Relaxed structures: Mg2Cd4SeTe5

In Mg2Cd4SeTe5, every Mg atom was replaced by Be or Hg. Each began in the structure of Mg2Cd4SeTe5, and the atoms and the lattice relaxed within its symmetry.

Mg2Cd4SeTe5 (P3m1), relaxed in r2SCAN (our DFT code):
{"group": "P3m1", "cell": {"a": 4.569, "c": 22.29}, "sites": [["Cd", "1a", 0, 0, 0.3331], ["Cd", "1b", "1/3", "2/3", 0.5051], ["Cd", "1b", "1/3", "2/3", 0.9939], ["Cd", "1c", "2/3", "1/3", 0.677], ["Mg", "1a", 0, 0, 0.8257], ["Mg", "1c", "2/3", "1/3", 0.1648], ["Se", "1a", 0, 0, 0.7103], ["Te", "1a", 0, 0, 0.2059], ["Te", "1b", "1/3", "2/3", 0.3781], ["Te", "1b", "1/3", "2/3", 0.8669], ["Te", "1c", "2/3", "1/3", 0.0394], ["Te", "1c", "2/3", "1/3", 0.5497]]}

Mg2Cd4SeTe5 (P3m1), relaxed in PBEsol (VASP):
{"group": "P3m1", "cell": {"a": 4.535, "c": 22.114}, "sites": [["Cd", "1a", 0, 0, 0.3337], ["Cd", "1b", "1/3", "2/3", 0.5051], ["Cd", "1b", "1/3", "2/3", 0.9941], ["Cd", "1c", "2/3", "1/3", 0.6765], ["Mg", "1a", 0, 0, 0.8254], ["Mg", "1c", "2/3", "1/3", 0.165], ["Se", "1a", 0, 0, 0.7093], ["Te", "1a", 0, 0, 0.2068], ["Te", "1b", "1/3", "2/3", 0.3783], ["Te", "1b", "1/3", "2/3", 0.8673], ["Te", "1c", "2/3", "1/3", 0.0391], ["Te", "1c", "2/3", "1/3", 0.5493]]}

Mg2Cd4SeTe5 (P3m1), relaxed in LDA (GPAW):
{"group": "P3m1", "cell": {"a": 4.467, "c": 21.785}, "sites": [["Cd", "1a", 0, 0, 0.3343], ["Cd", "1b", "1/3", "2/3", 0.5051], ["Cd", "1b", "1/3", "2/3", 0.9942], ["Cd", "1c", "2/3", "1/3", 0.6759], ["Mg", "1a", 0, 0, 0.8252], ["Mg", "1c", "2/3", "1/3", 0.1652], ["Se", "1a", 0, 0, 0.7086], ["Te", "1a", 0, 0, 0.2075], ["Te", "1b", "1/3", "2/3", 0.3785], ["Te", "1b", "1/3", "2/3", 0.8676], ["Te", "1c", "2/3", "1/3", 0.0389], ["Te", "1c", "2/3", "1/3", 0.549]]}

Mg2Cd4SeTe5 (P3m1), relaxed in GAM (VASP):
{"group": "P3m1", "cell": {"a": 4.689, "c": 22.863}, "sites": [["Cd", "1a", 0, 0, 0.3317], ["Cd", "1b", "1/3", "2/3", 0.5049], ["Cd", "1b", "1/3", "2/3", 0.9941], ["Cd", "1c", "2/3", "1/3", 0.6772], ["Mg", "1a", 0, 0, 0.827], ["Mg", "1c", "2/3", "1/3", 0.1642], ["Se", "1a", 0, 0, 0.713], ["Te", "1a", 0, 0, 0.2039], ["Te", "1b", "1/3", "2/3", 0.3774], ["Te", "1b", "1/3", "2/3", 0.8667], ["Te", "1c", "2/3", "1/3", 0.04], ["Te", "1c", "2/3", "1/3", 0.5499]]}

Be2Cd4SeTe5 (P3m1), relaxed in PBEsol (VASP):
{"group": "P3m1", "cell": {"a": 4.323, "c": 21.509}, "sites": [["Be", "1a", 0, 0, 0.8305], ["Be", "1c", "2/3", "1/3", 0.1586], ["Cd", "1a", 0, 0, 0.3196], ["Cd", "1b", "1/3", "2/3", 0.5029], ["Cd", "1b", "1/3", "2/3", 0.9921], ["Cd", "1c", "2/3", "1/3", 0.6868], ["Se", "1a", 0, 0, 0.7283], ["Te", "1a", 0, 0, 0.1901], ["Te", "1b", "1/3", "2/3", 0.3743], ["Te", "1b", "1/3", "2/3", 0.8628], ["Te", "1c", "2/3", "1/3", 0.0465], ["Te", "1c", "2/3", "1/3", 0.5574]]}

Hg2Cd4SeTe5 (P3m1), relaxed in r2SCAN (our DFT code):
{"group": "P3m1", "cell": {"a": 4.596, "c": 22.465}, "sites": [["Cd", "1a", 0, 0, 0.3352], ["Cd", "1b", "1/3", "2/3", 0.5048], ["Cd", "1b", "1/3", "2/3", 0.9955], ["Cd", "1c", "2/3", "1/3", 0.6749], ["Hg", "1a", 0, 0, 0.8257], ["Hg", "1c", "2/3", "1/3", 0.165], ["Se", "1a", 0, 0, 0.7059], ["Te", "1a", 0, 0, 0.2089], ["Te", "1b", "1/3", "2/3", 0.3785], ["Te", "1b", "1/3", "2/3", 0.8692], ["Te", "1c", "2/3", "1/3", 0.0385], ["Te", "1c", "2/3", "1/3", 0.548]]}

Hg2Cd4SeTe5 (P3m1), relaxed in PBEsol (VASP):
{"group": "P3m1", "cell": {"a": 4.554, "c": 22.289}, "sites": [["Cd", "1a", 0, 0, 0.3352], ["Cd", "1b", "1/3", "2/3", 0.5045], ["Cd", "1b", "1/3", "2/3", 0.9955], ["Cd", "1c", "2/3", "1/3", 0.6746], ["Hg", "1a", 0, 0, 0.8256], ["Hg", "1c", "2/3", "1/3", 0.1651], ["Se", "1a", 0, 0, 0.706], ["Te", "1a", 0, 0, 0.2091], ["Te", "1b", "1/3", "2/3", 0.3784], ["Te", "1b", "1/3", "2/3", 0.8695], ["Te", "1c", "2/3", "1/3", 0.0388], ["Te", "1c", "2/3", "1/3", 0.5478]]}

Hg2Cd4SeTe5 (P3m1), relaxed in LDA (GPAW):
{"group": "P3m1", "cell": {"a": 4.485, "c": 21.944}, "sites": [["Cd", "1a", 0, 0, 0.3356], ["Cd", "1b", "1/3", "2/3", 0.5046], ["Cd", "1b", "1/3", "2/3", 0.9956], ["Cd", "1c", "2/3", "1/3", 0.6742], ["Hg", "1a", 0, 0, 0.8255], ["Hg", "1c", "2/3", "1/3", 0.1651], ["Se", "1a", 0, 0, 0.7053], ["Te", "1a", 0, 0, 0.2097], ["Te", "1b", "1/3", "2/3", 0.3785], ["Te", "1b", "1/3", "2/3", 0.8698], ["Te", "1c", "2/3", "1/3", 0.0386], ["Te", "1c", "2/3", "1/3", 0.5475]]}

Hg2Cd4SeTe5 (P3m1), relaxed in GAM (VASP):
{"group": "P3m1", "cell": {"a": 4.744, "c": 23.225}, "sites": [["Cd", "1a", 0, 0, 0.3354], ["Cd", "1b", "1/3", "2/3", 0.5044], ["Cd", "1b", "1/3", "2/3", 0.996], ["Cd", "1c", "2/3", "1/3", 0.6734], ["Hg", "1a", 0, 0, 0.8259], ["Hg", "1c", "2/3", "1/3", 0.1653], ["Se", "1a", 0, 0, 0.7062], ["Te", "1a", 0, 0, 0.2093], ["Te", "1b", "1/3", "2/3", 0.3782], ["Te", "1b", "1/3", "2/3", 0.87], ["Te", "1c", "2/3", "1/3", 0.0388], ["Te", "1c", "2/3", "1/3", 0.5471]]}
